Relaxed structures: BaMgIn3

Hydrostatic pressure was applied to BaMgIn3. The atoms and the lattice relaxed at each pressure.

BaMgIn3 (I-4m2), relaxed in r2SCAN (VASP):
{"group": "I-4m2", "cell": {"a": 4.835, "c": 12.598}, "sites": [["Ba", "2a", 0, 0, 0], ["In", "2d", 0, 0.5, 0.75], ["In", "4e", 0, 0, 0.386], ["Mg", "2c", 0, 0.5, 0.25]]}

BaMgIn3 (I-4m2), relaxed in PBEsol (GPAW):
{"group": "I-4m2", "cell": {"a": 4.771, "c": 12.443}, "sites": [["Ba", "2a", 0, 0, 0], ["In", "2d", 0, 0.5, 0.75], ["In", "4e", 0, 0, 0.3866], ["Mg", "2c", 0, 0.5, 0.25]]}

BaMgIn3 (I-4m2), relaxed in LDA (VASP):
{"group": "I-4m2", "cell": {"a": 4.719, "c": 12.314}, "sites": [["Ba", "2a", 0, 0, 0], ["In", "2d", 0, 0.5, 0.75], ["In", "4e", 0, 0, 0.3865], ["Mg", "2c", 0, 0.5, 0.25]]}

BaMgIn3 (I-4m2), at 1 GPa, relaxed in r2SCAN (VASP):
{"group": "I-4m2", "cell": {"a": 4.795, "c": 12.512}, "sites": [["Ba", "2a", 0, 0, 0], ["In", "2d", 0, 0.5, 0.75], ["In", "4e", 0, 0, 0.3861], ["Mg", "2c", 0, 0.5, 0.25]]}

BaMgIn3 (I-4m2), at 1 GPa, relaxed in PBEsol (GPAW):
{"group": "I-4m2", "cell": {"a": 4.732, "c": 12.364}, "sites": [["Ba", "2a", 0, 0, 0], ["In", "2d", 0, 0.5, 0.75], ["In", "4e", 0, 0, 0.3867], ["Mg", "2c", 0, 0.5, 0.25]]}

BaMgIn3 (I-4m2), at 2 GPa, relaxed in r2SCAN (VASP):
{"group": "I-4m2", "cell": {"a": 4.759, "c": 12.436}, "sites": [["Ba", "2a", 0, 0, 0], ["In", "2d", 0, 0.5, 0.75], ["In", "4e", 0, 0, 0.3863], ["Mg", "2c", 0, 0.5, 0.25]]}

BaMgIn3 (I-4m2), at 2 GPa, relaxed in PBEsol (GPAW):
{"group": "I-4m2", "cell": {"a": 4.697, "c": 12.293}, "sites": [["Ba", "2a", 0, 0, 0], ["In", "2d", 0, 0.5, 0.75], ["In", "4e", 0, 0, 0.3869], ["Mg", "2c", 0, 0.5, 0.25]]}

BaMgIn3 (I-4m2), at 3 GPa, relaxed in r2SCAN (VASP):
{"group": "I-4m2", "cell": {"a": 4.726, "c": 12.366}, "sites": [["Ba", "2a", 0, 0, 0], ["In", "2d", 0, 0.5, 0.75], ["In", "4e", 0, 0, 0.3864], ["Mg", "2c", 0, 0.5, 0.25]]}

BaMgIn3 (I-4m2), at 3 GPa, relaxed in PBEsol (GPAW):
{"group": "I-4m2", "cell": {"a": 4.666, "c": 12.229}, "sites": [["Ba", "2a", 0, 0, 0], ["In", "2d", 0, 0.5, 0.75], ["In", "4e", 0, 0, 0.387], ["Mg", "2c", 0, 0.5, 0.25]]}

BaMgIn3 (I-4m2), at 3 GPa, relaxed in LDA (VASP):
{"group": "I-4m2", "cell": {"a": 4.622, "c": 12.12}, "sites": [["Ba", "2a", 0, 0, 0], ["In", "2d", 0, 0.5, 0.75], ["In", "4e", 0, 0, 0.3869], ["Mg", "2c", 0, 0.5, 0.25]]}
